Relaxed structures: Hf3CN2

In Hf3CN2, every Hf atom was replaced by Ti or Zr. Each began in the structure of Hf3CN2, and the atoms and the lattice relaxed within its symmetry.

Hf3CN2 (P-3m1), relaxed in r2SCAN:
{"group": "P-3m1", "cell": {"a": 3.234, "c": 7.894}, "sites": [["C", "1b", 0, 0, 0.5], ["Hf", "1a", 0, 0, 0], ["Hf", "2d", "1/3", "2/3", 0.3367], ["N", "2d", "1/3", "2/3", 0.8398]]}

Hf3CN2 (P-3m1), relaxed in PBEsol+SOC:
{"group": "P-3m1", "cell": {"a": 3.213, "c": 7.84}, "sites": [["C", "1b", 0, 0, 0.5], ["Hf", "1a", 0, 0, 0], ["Hf", "2d", "1/3", "2/3", 0.3357], ["N", "2d", "1/3", "2/3", 0.8387]]}

Hf3CN2 (P-3m1), relaxed in r2SCAN+D3(BJ):
{"group": "P-3m1", "cell": {"a": 3.224, "c": 7.869}, "sites": [["C", "1b", 0, 0, 0.5], ["Hf", "1a", 0, 0, 0], ["Hf", "2d", "1/3", "2/3", 0.3365], ["N", "2d", "1/3", "2/3", 0.8396]]}

Ti3CN2 (P-3m1), relaxed in PBEsol+SOC:
{"group": "P-3m1", "cell": {"a": 2.995, "c": 7.332}, "sites": [["C", "1b", 0, 0, 0.5], ["N", "2d", "1/3", "2/3", 0.8368], ["Ti", "1a", 0, 0, 0], ["Ti", "2d", "1/3", "2/3", 0.334]]}

Zr3CN2 (P-3m1), relaxed in PBEsol+SOC:
{"group": "P-3m1", "cell": {"a": 3.253, "c": 7.94}, "sites": [["C", "1b", 0, 0, 0.5], ["N", "2d", "1/3", "2/3", 0.8386], ["Zr", "1a", 0, 0, 0], ["Zr", "2d", "1/3", "2/3", 0.3344]]}

Zr3CN2 (P-3m1), relaxed in r2SCAN+D3(BJ):
{"group": "P-3m1", "cell": {"a": 3.267, "c": 7.977}, "sites": [["C", "1b", 0, 0, 0.5], ["N", "2d", "1/3", "2/3", 0.8396], ["Zr", "1a", 0, 0, 0], ["Zr", "2d", "1/3", "2/3", 0.3353]]}

Ti3CN2 (P-3m1), held on the lattice of Hf3CN2, relaxed in r2SCAN:
{"group": "P-3m1", "cell": {"a": 3.234, "c": 7.894}, "sites": [["C", "1b", 0, 0, 0.5], ["N", "2d", "1/3", "2/3", 0.8415], ["Ti", "1a", 0, 0, 0], ["Ti", "2d", "1/3", "2/3", 0.3397]]}

Ti3CN2 (P-3m1), held on the lattice of Hf3CN2, relaxed in PBEsol+SOC:
{"group": "P-3m1", "cell": {"a": 3.213, "c": 7.84}, "sites": [["C", "1b", 0, 0, 0.5], ["N", "2d", "1/3", "2/3", 0.84], ["Ti", "1a", 0, 0, 0], ["Ti", "2d", "1/3", "2/3", 0.3381]]}

Ti3CN2 (P-3m1), held on the lattice of Hf3CN2, relaxed in r2SCAN+D3(BJ):
{"group": "P-3m1", "cell": {"a": 3.224, "c": 7.869}, "sites": [["C", "1b", 0, 0, 0.5], ["N", "2d", "1/3", "2/3", 0.8412], ["Ti", "1a", 0, 0, 0], ["Ti", "2d", "1/3", "2/3", 0.3393]]}
